Relaxed structures: Zn4SeS3

One point defect at a time was put into Zn4SeS3: Se vacancy; S vacancy; Se-on-S antisite. The perfect cell has 32 atoms. Its lattice was held, and the atoms relaxed.

Zn4SeS3 (P-43m), relaxed in r2SCAN+D4:
{"group": "P-43m", "cell": {"a": 5.437}, "sites": [["S", "3c", 0, 0.5, 0.5], ["Se", "1a", 0, 0, 0], ["Zn", "4e", 0.2564, 0.2564, 0.7436]]}

A neutral Se vacancy in Zn4SeS3 (P-43m), 32-atom cell, relaxed in r2SCAN:
{"group": "I-43m", "cell": {"a": 10.916}, "sites": [["S", "24g", 0.0003, 0.2446, 0.7554], ["Se", "6b", 0, 0, 0.5], ["Zn", "8c", 0.1086, 0.1086, 0.8914], ["Zn", "24g", 0.1283, 0.3692, 0.6308]]}

A neutral Se vacancy in Zn4SeS3 (P-43m), 32-atom cell, relaxed in PBEsol:
{"group": "I-43m", "cell": {"a": 10.85}, "sites": [["S", "24g", 0.0005, 0.2442, 0.7558], ["Se", "6b", 0, 0, 0.5], ["Zn", "8c", 0.1077, 0.1077, 0.8923], ["Zn", "24g", 0.1284, 0.3689, 0.6311]]}

A neutral Se vacancy in Zn4SeS3 (P-43m), 32-atom cell, relaxed in r2SCAN+D4:
{"group": "I-43m", "cell": {"a": 10.875}, "sites": [["S", "24g", 0.0005, 0.2442, 0.7558], ["Se", "6b", 0, 0, 0.5], ["Zn", "8c", 0.1074, 0.1074, 0.8926], ["Zn", "24g", 0.1283, 0.369, 0.631]]}

A neutral S vacancy in Zn4SeS3 (P-43m), 32-atom cell, relaxed in r2SCAN:
{"group": "I-42m", "cell": {"a": 10.916, "c": 10.916}, "sites": [["S", "2a", 0, 0, 0], ["S", "4c", 0, 0.5, 0], ["S", "16j", 0.0005, 0.246, 0.7466], ["Se", "8i", 0.2446, 0.2446, 0.5015], ["Zn", "8i", 0.1053, 0.1053, 0.614], ["Zn", "8i", 0.124, 0.124, 0.128], ["Zn", "16j", 0.1226, 0.3764, 0.8701]]}

A neutral S vacancy in Zn4SeS3 (P-43m), 32-atom cell, relaxed in PBEsol:
{"group": "I-42m", "cell": {"a": 10.85, "c": 10.85}, "sites": [["S", "2a", 0, 0, 0], ["S", "4c", 0, 0.5, 0], ["S", "16j", 0.0006, 0.2457, 0.7463], ["Se", "8i", 0.2441, 0.2441, 0.5017], ["Zn", "8i", 0.104, 0.104, 0.6131], ["Zn", "8i", 0.124, 0.124, 0.1281], ["Zn", "16j", 0.1225, 0.3762, 0.8699]]}

A neutral S vacancy in Zn4SeS3 (P-43m), 32-atom cell, relaxed in r2SCAN+D4:
{"group": "I-42m", "cell": {"a": 10.875, "c": 10.875}, "sites": [["S", "2a", 0, 0, 0], ["S", "4c", 0, 0.5, 0], ["S", "16j", 0.0006, 0.2456, 0.7462], ["Se", "8i", 0.2442, 0.2442, 0.5016], ["Zn", "8i", 0.1041, 0.1041, 0.6126], ["Zn", "8i", 0.1241, 0.1241, 0.1281], ["Zn", "16j", 0.1225, 0.3762, 0.8699]]}

A neutral Se-on-S antisite in Zn4SeS3 (P-43m), 32-atom cell, relaxed in r2SCAN:
{"group": "I-42m", "cell": {"a": 10.916, "c": 10.916}, "sites": [["S", "2a", 0, 0, 0], ["S", "4c", 0, 0.5, 0], ["S", "16j", 0.0001, 0.2514, 0.2485], ["Se", "2b", 0, 0, 0.5], ["Se", "8i", 0.2488, 0.2488, 0.9998], ["Zn", "8i", 0.1212, 0.1212, 0.1281], ["Zn", "8i", 0.1263, 0.1263, 0.6331], ["Zn", "16j", 0.121, 0.378, 0.3725]]}

A neutral Se-on-S antisite in Zn4SeS3 (P-43m), 32-atom cell, relaxed in PBEsol:
{"group": "I-42m", "cell": {"a": 10.85, "c": 10.85}, "sites": [["S", "2a", 0, 0, 0], ["S", "4c", 0, 0.5, 0], ["S", "16j", 0.0002, 0.2514, 0.2484], ["Se", "2b", 0, 0, 0.5], ["Se", "8i", 0.2489, 0.2489, 0.9997], ["Zn", "8i", 0.1212, 0.1212, 0.1282], ["Zn", "8i", 0.1263, 0.1263, 0.6334], ["Zn", "16j", 0.1208, 0.3781, 0.3724]]}

A neutral Se-on-S antisite in Zn4SeS3 (P-43m), 32-atom cell, relaxed in r2SCAN+D4:
{"group": "I-42m", "cell": {"a": 10.875, "c": 10.875}, "sites": [["S", "2a", 0, 0, 0], ["S", "4c", 0, 0.5, 0], ["S", "16j", 0.0002, 0.2514, 0.2485], ["Se", "2b", 0, 0, 0.5], ["Se", "8i", 0.2488, 0.2488, 0.9998], ["Zn", "8i", 0.1212, 0.1212, 0.1282], ["Zn", "8i", 0.1263, 0.1263, 0.6332], ["Zn", "16j", 0.1209, 0.3781, 0.3725]]}
